Relaxed structures: TaZrS4

Sheets with different numbers of (100) layers were taken from layered TaZrS4, stacked as in the bulk. Indices refer to the conventional cell of the ordered crystal (P2/m). On the hexagonal axes of the simpler crystal in which Ta and Zr aren't told apart, (100) is of the type {0001}. Each sheet stands free in vacuum, and its atoms and in-plane lattice relaxed.

A sheet of TaZrS4 (P2/m), 1 layer, relaxed in PBE+D3(BJ) (VASP):
6
Lattice="6.0447 0 0 0 3.4694 0 0 0 16.0497" pbc="T T F"
S 1.944 0 6.502
S 5.092 1.735 6.52
Ta 0 0 8.025
Zr 3.022 1.735 8.025
S 4.101 0 9.548
S 0.952 1.735 9.529

A sheet of TaZrS4 (P2/m), 2 layers, relaxed in PBE+D3(BJ) (VASP):
12
Lattice="6.0351 0 0 0 3.4606 0 0 0 21.7828" pbc="T T F"
S 1.944 0 6.482
S 5.087 1.73 6.502
Ta 0.004 0 8.011
Zr 3.023 1.73 8.009
S 4.099 0 9.532
S 0.956 1.73 9.511
S 1.965 0 12.25
S 5.108 1.73 12.271
Ta 0.024 0 13.772
Zr 3.041 1.73 13.774
S 4.12 0 15.301
S 0.976 1.73 15.281
